Orthorhombic Ru2Ni3Si10 from first principles

This crystal was built from Co2Ni3Si10 (Immm; itself made from NiSi2 by substitution) by replacing Co by Ru.

How was it computed?
r2SCAN: meta-GGA DFT (VASP), gave the structure
PBEsol: plane-wave DFT (VASP), relaxed for itself
PET-OMat-S: machine-learned potential, relaxed for itself

Computing times, on virtual CPUs of a shared Intel Xeon server
Method | k-points | One run
r2SCAN (VASP) | 9×9×9 | 4.1 min on 16 CPUs
PBEsol (VASP) | 9×9×9 | 3.3 min on 6 CPUs
SCAN (VASP) | 9×9×9 | 8.7 min on 8 CPUs
PET-OMat-S | n/a | under 1 s on 1 CPU
One run is the wall time to compute the 15-atom cell from scratch, at fixed geometry with those k-points, plus any analysis of its bands, orbitals and charges, which differs between methods.

The properties listed below are for a state with no moment on Ni. The density of states is a broadened average over interpolated bands, and can be 20% or more from the value at the Fermi level itself.

What does the calculation predict?
Formation energy (eV/atom): r2SCAN gives −0.374, PBEsol gives −0.457, PET-OMat-S gives −0.364
Volume per atom (Å³): r2SCAN gives 13.66, PBEsol gives 13.66, PET-OMat-S gives 14.06
Bulk modulus (GPa): PET-OMat-S gives 155
Density of states within 0.4 eV of E_F (states/eV per atom): r2SCAN gives 0.27, PBEsol gives 0.30

It has no band gap in r2SCAN, and the states at the Fermi level are mainly Ni d, Ru d and Si p.

What is known of its stability?
At 0 K, PET-OMat-S finds a vibration that is very soft or unstable.

Where are the atoms?
data_Ru2Ni3Si10
_symmetry_space_group_name_H-M 'Immm'
_symmetry_Int_Tables_number 71
_cell_length_a 3.797
_cell_length_b 5.57
_cell_length_c 19.382
_cell_angle_alpha 90
_cell_angle_beta 90
_cell_angle_gamma 90
loop_
_atom_site_label
_atom_site_fract_x
_atom_site_fract_y
_atom_site_fract_z
Si1 0 0.2587 0.2031
Si2 0 0.2308 0.4004
Si3 0 0.2536 0
Ru1 0 0 0.1041
Ni1 0 0 0.2989
Ni2 0 0 0.5